Relaxed structures: In2GaS4

In In2GaS4, every S atom was replaced by Se or Te. Each began in the structure of In2GaS4, and the atoms and the lattice relaxed within its symmetry.

In2GaS4 (P3m1), relaxed in LDA (VASP):
{"group": "P3m1", "cell": {"a": 3.863, "c": 12.379}, "sites": [["Ga", "1b", "1/3", "2/3", 0.6911], ["In", "1a", 0, 0, 0.3079], ["In", "1c", "2/3", "1/3", 0.992], ["S", "1a", 0, 0, 0.1101], ["S", "1a", 0, 0, 0.6272], ["S", "1b", "1/3", "2/3", 0.3965], ["S", "1b", "1/3", "2/3", 0.8752]]}

In2GaS4 (P3m1), relaxed in vdW-DF-C09 (SIESTA):
{"group": "P3m1", "cell": {"a": 3.929, "c": 12.629}, "sites": [["Ga", "1b", "1/3", "2/3", 0.6911], ["In", "1a", 0, 0, 0.3083], ["In", "1c", "2/3", "1/3", 0.9922], ["S", "1a", 0, 0, 0.1107], ["S", "1a", 0, 0, 0.6238], ["S", "1b", "1/3", "2/3", 0.3989], ["S", "1b", "1/3", "2/3", 0.8751]]}

In2GaSe4 (P3m1), relaxed in PBE+D3(BJ) (GPAW):
{"group": "P3m1", "cell": {"a": 4.072, "c": 13.243}, "sites": [["Ga", "1b", "1/3", "2/3", 0.6922], ["In", "1a", 0, 0, 0.3072], ["In", "1c", "2/3", "1/3", 0.9933], ["Se", "1a", 0, 0, 0.1108], ["Se", "1a", 0, 0, 0.6201], ["Se", "1b", "1/3", "2/3", 0.3992], ["Se", "1b", "1/3", "2/3", 0.8772]]}

In2GaSe4 (P3m1), relaxed in r2SCAN+D3(BJ) (GPAW):
{"group": "P3m1", "cell": {"a": 4.066, "c": 13.323}, "sites": [["Ga", "1b", "1/3", "2/3", 0.6958], ["In", "1a", 0, 0, 0.3035], ["In", "1c", "2/3", "1/3", 0.9928], ["Se", "1a", 0, 0, 0.1101], ["Se", "1a", 0, 0, 0.6273], ["Se", "1b", "1/3", "2/3", 0.3928], ["Se", "1b", "1/3", "2/3", 0.8776]]}

In2GaSe4 (P3m1), relaxed in vdW-DF-C09 (SIESTA):
{"group": "P3m1", "cell": {"a": 4.105, "c": 13.374}, "sites": [["Ga", "1b", "1/3", "2/3", 0.6929], ["In", "1a", 0, 0, 0.3069], ["In", "1c", "2/3", "1/3", 0.9931], ["Se", "1a", 0, 0, 0.1101], ["Se", "1a", 0, 0, 0.6202], ["Se", "1b", "1/3", "2/3", 0.3996], ["Se", "1b", "1/3", "2/3", 0.8772]]}

In2GaTe4 (P3m1), relaxed in LDA (VASP):
{"group": "P3m1", "cell": {"a": 4.281, "c": 14.118}, "sites": [["Ga", "1b", "1/3", "2/3", 0.6922], ["In", "1a", 0, 0, 0.3076], ["In", "1c", "2/3", "1/3", 0.994], ["Te", "1a", 0, 0, 0.1109], ["Te", "1a", 0, 0, 0.6136], ["Te", "1b", "1/3", "2/3", 0.4037], ["Te", "1b", "1/3", "2/3", 0.8779]]}

In2GaTe4 (P3m1), relaxed in r2SCAN+D3(BJ) (GPAW):
{"group": "P3m1", "cell": {"a": 4.336, "c": 14.442}, "sites": [["Ga", "1b", "1/3", "2/3", 0.6976], ["In", "1a", 0, 0, 0.3021], ["In", "1c", "2/3", "1/3", 0.9938], ["Te", "1a", 0, 0, 0.1105], ["Te", "1a", 0, 0, 0.623], ["Te", "1b", "1/3", "2/3", 0.3942], ["Te", "1b", "1/3", "2/3", 0.8788]]}

In2GaTe4 (P3m1), relaxed in vdW-DF-C09 (SIESTA):
{"group": "P3m1", "cell": {"a": 4.352, "c": 14.474}, "sites": [["Ga", "1b", "1/3", "2/3", 0.6932], ["In", "1a", 0, 0, 0.3068], ["In", "1c", "2/3", "1/3", 0.9941], ["Te", "1a", 0, 0, 0.1108], ["Te", "1a", 0, 0, 0.6133], ["Te", "1b", "1/3", "2/3", 0.4033], ["Te", "1b", "1/3", "2/3", 0.8783]]}

In2GaSe4 (P3m1), held on the lattice of In2GaS4, relaxed in PBE+D3(BJ) (GPAW):
{"group": "P3m1", "cell": {"a": 3.92, "c": 12.558}, "sites": [["Ga", "1b", "1/3", "2/3", 0.6835], ["In", "1a", 0, 0, 0.3151], ["In", "1c", "2/3", "1/3", 0.9929], ["Se", "1a", 0, 0, 0.1136], ["Se", "1a", 0, 0, 0.6072], ["Se", "1b", "1/3", "2/3", 0.4145], ["Se", "1b", "1/3", "2/3", 0.8732]]}

In2GaSe4 (P3m1), held on the lattice of In2GaS4, relaxed in r2SCAN+D3(BJ) (GPAW):
{"group": "P3m1", "cell": {"a": 3.908, "c": 12.614}, "sites": [["Ga", "1b", "1/3", "2/3", 0.6857], ["In", "1a", 0, 0, 0.313], ["In", "1c", "2/3", "1/3", 0.9926], ["Se", "1a", 0, 0, 0.1139], ["Se", "1a", 0, 0, 0.6117], ["Se", "1b", "1/3", "2/3", 0.4105], ["Se", "1b", "1/3", "2/3", 0.8725]]}

In2GaSe4 (P3m1), held on the lattice of In2GaS4, relaxed in vdW-DF-C09 (SIESTA):
{"group": "P3m1", "cell": {"a": 3.929, "c": 12.633}, "sites": [["Ga", "1b", "1/3", "2/3", 0.6845], ["In", "1a", 0, 0, 0.3145], ["In", "1c", "2/3", "1/3", 0.9926], ["Se", "1a", 0, 0, 0.1132], ["Se", "1a", 0, 0, 0.6075], ["Se", "1b", "1/3", "2/3", 0.4152], ["Se", "1b", "1/3", "2/3", 0.8724]]}
